Relaxed structures: NiHfAs2

The outermost plane of As on both faces of a (001) film of NiHfAs2 was replaced by P, Sb or Bi. The film has 16 atoms in its cell. They relaxed, at the in-plane lattice that an earlier step gave it.

A (001) film of NiHfAs2, about 13 Å thick (on the ordered crystal's own axes), relaxed in PBEsol:
16
Lattice="5.509 0 0 0 3.6185 0 0 0 24.4921" pbc="T T F"
As 1.888 2.714 6.304
Hf 0.159 0.905 7.234
Ni 2.833 0.905 7.593
As 4.079 2.714 8.461
As 1.39 0.905 9.562
Ni 2.656 2.714 10.386
Hf 5.459 2.714 11.059
As 3.571 0.905 11.58
As 0.817 0.905 12.912
Hf 2.705 2.714 13.433
Ni 5.411 2.714 14.106
As 4.145 0.905 14.93
As 1.324 2.714 16.031
Ni 0.079 0.905 16.899
Hf 2.913 0.905 17.258
As 4.643 2.714 18.189

A (001) film of NiHfAs2, about 13 Å thick (on the ordered crystal's own axes), with P for the outermost As, relaxed in PBEsol:
16
Lattice="5.509 0 0 0 3.6185 0 0 0 24.8849" pbc="T T F"
P 1.879 2.714 6.754
Hf 0.204 0.905 7.358
Ni 2.864 0.905 7.734
As 4.097 2.714 8.635
As 1.335 0.905 9.746
Ni 2.646 2.714 10.543
Hf 5.456 2.714 11.287
As 3.554 0.905 11.751
As 0.8 0.905 13.134
Hf 2.702 2.714 13.597
Ni 5.4 2.714 14.342
As 4.09 0.905 15.139
As 1.343 2.714 16.25
Ni 0.11 0.905 17.151
Hf 2.959 0.905 17.527
P 4.634 2.714 18.131

A (001) film of NiHfAs2, about 13 Å thick (on the ordered crystal's own axes), with Sb for the outermost As, relaxed in PBEsol:
16
Lattice="5.509 0 0 0 3.6185 0 0 0 24.8849" pbc="T T F"
Sb 2.335 2.714 6.236
Hf 0.074 0.905 7.241
Ni 2.792 0.905 8.025
As 4.238 2.714 8.676
As 1.162 0.905 9.727
Ni 2.577 2.714 10.422
Hf 5.397 2.714 11.357
As 3.46 0.905 11.691
As 0.706 0.905 13.194
Hf 2.643 2.714 13.528
Ni 5.332 2.714 14.463
As 3.917 0.905 15.158
As 1.483 2.714 16.209
Ni 0.038 0.905 16.86
Hf 2.829 0.905 17.644
Sb 5.089 2.714 18.649

A (001) film of NiHfAs2, about 13 Å thick (on the ordered crystal's own axes), with Bi for the outermost As, relaxed in PBEsol:
16
Lattice="5.509 0 0 0 3.6185 0 0 0 24.8849" pbc="T T F"
Bi 2.394 2.714 6.081
Hf 0.044 0.905 7.254
Ni 2.789 0.905 8.041
As 4.225 2.714 8.677
As 1.161 0.905 9.727
Ni 2.574 2.714 10.42
Hf 5.391 2.714 11.353
As 3.457 0.905 11.692
As 0.703 0.905 13.192
Hf 2.637 2.714 13.532
Ni 5.328 2.714 14.465
As 3.916 0.905 15.158
As 1.47 2.714 16.208
Ni 0.035 0.905 16.844
Hf 2.799 0.905 17.631
Bi 5.149 2.714 18.803
